YInAl2N4 (P4/mmm)

YInAl2N4 was derived from ScInAl2N4 (P4/mmm; itself made from ScN by substitution) by replacing Sc by Y.

Method
We optimised the atoms and lattice with plane-wave PBEsol in VASP, keeping the symmetry. We then ran r2SCAN (VASP) on the result. For comparison we relaxed it with the machine-learned potential PET-OMat-S+D3(BJ).

Computing times, on virtual CPUs of a shared server
Method | k-points | One run
PBEsol (VASP) | 9×9×3 | 72 s on 1 CPU
r2SCAN (VASP) | 9×9×3 | 2.9 min on 1 CPU
PET-OMat-S+D3(BJ) | n/a | under 1 s on 1 CPU
One run is the wall time to compute the 8-atom cell from scratch, at fixed geometry with those k-points, plus any analysis of its bands, orbitals and charges, which differs between methods.

A machine-learned potential finds that this structure, once disturbed, distorts and gains at least 293 meV per atom.

Structure
data_YInAl2N4
_symmetry_space_group_name_H-M 'P4/mmm'
_symmetry_Int_Tables_number 123
_cell_length_a 3.208
_cell_length_b 3.208
_cell_length_c 8.819
_cell_angle_alpha 90
_cell_angle_beta 90
_cell_angle_gamma 90
loop_
_atom_site_label
_atom_site_fract_x
_atom_site_fract_y
_atom_site_fract_z
N1 0 0 0.5
N2 0.5 0.5 0.2568
N3 0 0 0
Al1 0 0 0.2583
Y1 0.5 0.5 0
In1 0.5 0.5 0.5

Y has 6 N at 2.26 to 2.27 Å; Al has 6 N at 2.13 to 2.28 Å; In has 6 N at 2.14 to 2.27 Å.

Properties
Band gap (eV): PBEsol gives 0.90, r2SCAN gives 1.48
Formation energy (eV/atom): PBEsol gives −0.775, PET-OMat-S+D3(BJ) gives −0.790
Volume per atom (Å³): PBEsol gives 11.34, PET-OMat-S+D3(BJ) gives 11.36
Harmonic-mean electron mass (m_e): PBEsol gives 0.162, r2SCAN gives 0.185

In PBEsol the gap is nearly direct; the valence edge is mainly N p; the conduction edge is mainly Al s and N s.

Stability
At 0 K, PBEsol finds a vibration that is very soft or unstable.